Relaxed structures: LaTi2SbO6

In LaTi2SbO6, every Sb atom was replaced by Al or Sc. Each began in the structure of LaTi2SbO6, and the atoms and the lattice relaxed within its symmetry.

LaTi2AlO6 (Cm), held on the lattice of LaTi2SbO6, relaxed in PBEsol (VASP):
{"group": "Cm", "cell": {"a": 5.703, "b": 5.468, "c": 7.902, "beta": 95.49}, "sites": [["Al", "2a", 0.4549, 0, 0.726], ["La", "2a", 0.0382, 0.5, 0.246], ["O", "2a", 0.0545, 0, 0.2902], ["O", "2a", 0.1394, 0, 0.7764], ["O", "4b", 0.2817, 0.2491, 0.065], ["O", "4b", 0.3622, 0.2249, 0.5407], ["Ti", "2a", 0.0214, 0, 0.9988], ["Ti", "2a", 0.0495, 0, 0.524]]}
